Crystal record: NiTiO3 (R3)

This crystal was derived from NiTiO3 (R-3) by rearranging the Ti and Ni atoms into a pattern of space group R32, then rearranging the Ti and Ni atoms into a pattern of space group R3.

VASP relaxed the cell in r2SCAN, with PBE PAW potentials (O, Ti_sv, Ni), a 520 eV cutoff, Gaussian smearing of 0.1 eV. That geometry also served for the hybrid HSE06 (VASP).

Computing times, on virtual CPUs of a shared AMD EPYC server
Method | k-points | One run
r2SCAN (VASP) | 7×7×7 | not given
HSE06 (VASP) | 3×3×3 | not given
PBEsol+DMFT (w2dynamics) | 8×8×8 | 46 min on 16 CPUs
One run is the wall time to compute the 20-atom cell from scratch, at fixed geometry with those k-points, plus any analysis of its bands, orbitals and charges, which differs between methods. Semilocal runs correct the energies, forces and stresses of HSE06 (VASP) for a coarse k-mesh, and a single run's time leaves them out. DMFT's k-points and times are for primitive cells, which can have fewer atoms, and one run covers its bands and all the iterations of its loop.

The HSE06 k-mesh is coarse, which can put its gap about 0.05 eV off. The spins were started parallel, and another order may lie lower.

data_NiTiO3
_symmetry_space_group_name_H-M 'R3'
_symmetry_Int_Tables_number 146
_cell_length_a 5.037
_cell_length_b 5.037
_cell_length_c 27.572
_cell_angle_alpha 90
_cell_angle_beta 90
_cell_angle_gamma 120
loop_
_atom_site_label
_atom_site_fract_x
_atom_site_fract_y
_atom_site_fract_z
O1 0.3498 0.019 0.2161
O2 0.0363 0.3616 0.0495
O3 0.3175 0.3512 0.2984
O4 0.3142 0.2983 0.1368
Ti1 0 0 0.341
Ti2 0 0 0.8306
Ti3 0 0 0.186
Ni1 0 0 0.6874
Ni2 0 0 0.4345
Ni3 0 0 0.9336
Ni4 0 0 0.0827
Ti4 0 0 0.5923

At 0 K, the machine-learned potential SevenNet-0 finds no imaginary vibration in a supercell of 80 atoms. In r2SCAN another ordering, of space group R-3, lies 44 meV/atom lower.

Property | Method and value
Band gap (eV) | r2SCAN gives 1.47, HSE06 gives 2.93
Formation energy (eV/atom) | r2SCAN gives −2.461
Spin moment per atom (μB) | r2SCAN gives 0.40, HSE06 gives 0.40
Volume per atom (Å³) | r2SCAN gives 10.10

In r2SCAN the valence edge is mainly O p and Ni d; the conduction edge is mainly Ti d and Ni d. vdW-DF2 typically makes a semiconductor's gap 1.0 eV too narrow. VdW-DF2 in the program VASP disagrees on the band gap, giving 0.57 eV. Dynamical mean-field theory (PBEsol+DMFT in w2dynamics; U = 8.9 eV and J = 0.93 eV on Ni d; U = 4.6 eV and J = 0.57 eV on Ti d; a static U of 8 eV on O p) describes the paramagnet at 600 K. Such results depend on U and J, and a gap is typically 0.6 eV off. The paramagnet is an insulator, whose states are 55% Ti and Ni d just below the gap and 17% just above. It has a gap of about 2.6 eV and unscreened d moments of up to 1.9 μB.

A sample of this composition has been made, with a cell that fits R-3 (Dey et al., 2020).